Hexagonal W2Se3Te from first principles

W2Se3Te was modelled from Mo2Se3Te (P-3m1; itself made from MoSe2 by substitution) by replacing Mo by W, then rearranging the Se and Te atoms into a pattern of space group P3m1.

How was it computed?
We optimised the atoms and lattice with plane-wave PBE+D3(BJ) in our DFT code, keeping the symmetry. We then ran the hybrid HSE06@PBE (GPAW) on the result.

Computing times, on virtual CPUs of a shared Intel Xeon (Granite Rapids) server
Method | k-points | One run
PBE+D3(BJ) (our DFT code) | 9×9×1 | not given
GLLB-SC (GPAW) | 9×9×1 | 4.2 min on 2 CPUs
HSE06@PBE (GPAW) | 5×5×1 | 3.4 min on 2 CPUs
One run is the wall time to compute the 12-atom cell from scratch, at fixed geometry with those k-points, plus any analysis of its bands, orbitals and charges, which differs between methods.

The HSE06@PBE k-mesh misses a band edge, which was reached by a step of 0.09 eV along the PBE+D3(BJ) bands. Spin-orbit coupling is left out of the properties listed below, though the crystal holds Te and W.

What does the calculation predict?
Band gap (eV): PBE+D3(BJ) gives 0.64, HSE06@PBE gives 1.15
Formation energy (eV/atom): PBE+D3(BJ) gives −0.416
Volume per atom (Å³): PBE+D3(BJ) gives 20.89
Bulk modulus (GPa): PBE+D3(BJ) gives 56

In PBE+D3(BJ) the gap is indirect; the valence edge is mainly Te p; the conduction edge is mainly W d.

What is known of its stability?
At 0 K, PBE+D3(BJ) finds no imaginary vibration at the zone centre.

Where are the atoms?
The crystal is hexagonal (P-6m2). Its primitive cell in POSCAR format:
W2Se3Te
1.0
3.3313 0 0
-1.6656 2.885 0
0 0 26.081
Se Te W
6 2 4
Direct
0.3333 0.6667 0.4328
0.6667 0.3333 0.189
0.6667 0.3333 0.0614
0.3333 0.6667 0.9453
0.3333 0.6667 0.8176
0.3333 0.6667 0.3051
0.6667 0.3333 0.5525
0.6667 0.3333 0.6979
0.6667 0.3333 0.3689
0.3333 0.6667 0.1252
0.6667 0.3333 0.8815
0.3333 0.6667 0.6252